Relaxed structures: Pb5SnS4Se2

A uniaxial stress strained Pb5SnS4Se2 along [010]. Positive strain is tensile. Indices refer to the conventional cell of the ordered crystal (C2/m). The atoms and the rest of the lattice relaxed, so that the only stress is the imposed one.

Pb5SnS4Se2 (C2/m), -3% uniaxial strain along [010], relaxed in PBE (VASP):
{"group": "C2/m", "cell": {"a": 22.377, "b": 4.153, "c": 7.463, "beta": 108.62}, "sites": [["Pb", "2d", 0, 0.5, 0.5], ["Pb", "4i", 0.1655, 0, 0.4907], ["Pb", "4i", 0.1707, 0.5, 0.0138], ["S", "4i", 0.0806, 0.5, 0.2418], ["S", "4i", 0.2468, 0.5, 0.743], ["Se", "4i", 0.0848, 0, 0.7568], ["Sn", "2a", 0, 0, 0]]}

Pb5SnS4Se2 (C2/m), -1.5% uniaxial strain along [010], relaxed in PBE (VASP):
{"group": "C2/m", "cell": {"a": 22.305, "b": 4.217, "c": 7.439, "beta": 109.05}, "sites": [["Pb", "2d", 0, 0.5, 0.5], ["Pb", "4i", 0.1655, 0, 0.4903], ["Pb", "4i", 0.1707, 0.5, 0.0136], ["S", "4i", 0.0806, 0.5, 0.2418], ["S", "4i", 0.2468, 0.5, 0.7429], ["Se", "4i", 0.0849, 0, 0.7568], ["Sn", "2a", 0, 0, 0]]}

Pb5SnS4Se2 (C2/m), +1.5% uniaxial strain along [010], relaxed in PBE (VASP):
{"group": "C2/m", "cell": {"a": 22.066, "b": 4.346, "c": 7.39, "beta": 109.2}, "sites": [["Pb", "2d", 0, 0.5, 0.5], ["Pb", "4i", 0.1656, 0, 0.8418], ["Pb", "4i", 0.1706, 0.5, 0.3281], ["S", "4i", 0.0807, 0.5, 0.9196], ["S", "4i", 0.2468, 0.5, 0.7509], ["Se", "4i", 0.0849, 0, 0.4128], ["Sn", "2a", 0, 0, 0]]}

Pb5SnS4Se2 (C2/m), +3% uniaxial strain along [010], relaxed in PBE (VASP):
{"group": "P-1", "cell": {"a": 4.41, "b": 7.365, "c": 11.171, "alpha": 71.47, "beta": 78.62, "gamma": 90.0}, "sites": [["Pb", "1e", 0.5, 0.5, 0], ["Pb", "2i", 0.1658, 0.8423, 0.6688], ["Pb", "2i", 0.3296, 0.6718, 0.3413], ["S", "2i", 0.2533, 0.249, 0.4935], ["S", "2i", 0.4193, 0.0803, 0.1616], ["Se", "2i", 0.0849, 0.4128, 0.8302], ["Sn", "1a", 0, 0, 0]]}

Pb5SnS4Se2 (C2/m), +3% uniaxial strain along [010], other dimensions held, relaxed in PBE (VASP):
{"group": "P-1", "cell": {"a": 4.41, "b": 7.413, "c": 11.333, "alpha": 109.08, "beta": 101.21, "gamma": 90.01}, "sites": [["Pb", "1e", 0.5, 0.5, 0], ["Pb", "2i", 0.1662, 0.4895, 0.3317], ["Pb", "2i", 0.3299, 0.9874, 0.6592], ["S", "2i", 0.253, 0.2568, 0.5057], ["S", "2i", 0.4191, 0.7576, 0.838], ["Se", "2i", 0.0847, 0.7566, 0.1695], ["Sn", "1a", 0, 0, 0]]}
